Relaxed structures: FeAu4

Films of FeAu4 were cut with (001) or (101) faces. Each has the bulk's composition, and bare surfaces. Indices refer to the conventional cell of the ordered crystal (I4/mmm). On the cubic axes of the simpler crystal in which Fe and Au aren't told apart, (001) is of the type {100} and (101) is of the type {551}. The in-plane lattice was held at the bulk's, and all atoms relaxed.

FeAu4 (I4/mmm), spin-polarized, relaxed in PBEsol:
{"group": "I4/mmm", "cell": {"a": 2.842, "c": 19.819}, "sites": [["Au", "4e", 0, 0, 0.1971], ["Au", "4e", 0, 0, 0.4099], ["Fe", "2a", 0, 0, 0]]}

The (001) surface of FeAu4 (I4/mmm), 9.9 Å film, spin-polarized, relaxed in r2SCAN:
5
Lattice="2.8734 0 0 0 2.8734 0 0 0 20.8149" pbc="T T F"
Au 1.437 1.437 6.457
Au 0 0 8.589
Fe 1.437 1.437 10.407
Au 0 0 12.226
Au 1.437 1.437 14.357

The (001) surface of FeAu4 (I4/mmm), 9.9 Å film, spin-polarized, relaxed in PBEsol:
5
Lattice="2.8417 0 0 0 2.8417 0 0 0 20.8149" pbc="T T F"
Au 1.421 1.421 6.52
Au 0 0 8.615
Fe 1.421 1.421 10.407
Au 0 0 12.2
Au 1.421 1.421 14.295

The (101) surface of FeAu4 (I4/mmm), 8.4 Å film, spin-polarized, relaxed in r2SCAN:
15
Lattice="2.8734 0 0 -1.4367 10.156 0 0 0 20.9311" pbc="T T F"
Au 1.437 1.463 6.539
Au 1.437 5.815 7.041
Au 0 3.519 7.924
Fe 1.437 9.908 7.966
Au 0 7.794 8.496
Au 1.437 1.349 9.557
Au 1.437 5.295 9.813
Fe 1.437 9.338 10.466
Au 0 3.225 11.118
Au 0 7.171 11.374
Au 1.437 0.726 12.435
Au 1.437 5.001 13.007
Fe 1.437 8.768 12.965
Au 0 2.705 13.89
Au 0 7.057 14.393

The (101) surface of FeAu4 (I4/mmm), 8.4 Å film, spin-polarized, relaxed in PBEsol:
15
Lattice="2.8417 0 0 -1.4208 10.0109 0 0 0 20.9311" pbc="T T F"
Au 1.421 1.422 6.581
Au 1.421 5.722 7.089
Au 0 3.45 7.986
Fe 1.421 9.731 7.969
Au 0 7.655 8.587
Au 1.421 1.313 9.519
Au 1.421 5.238 9.836
Fe 1.421 9.205 10.466
Au 0 3.16 11.095
Au 0 7.085 11.413
Au 1.421 0.743 12.344
Au 1.421 4.948 12.945
Fe 1.421 8.679 12.962
Au 0 2.676 13.842
Au 0 6.976 14.35
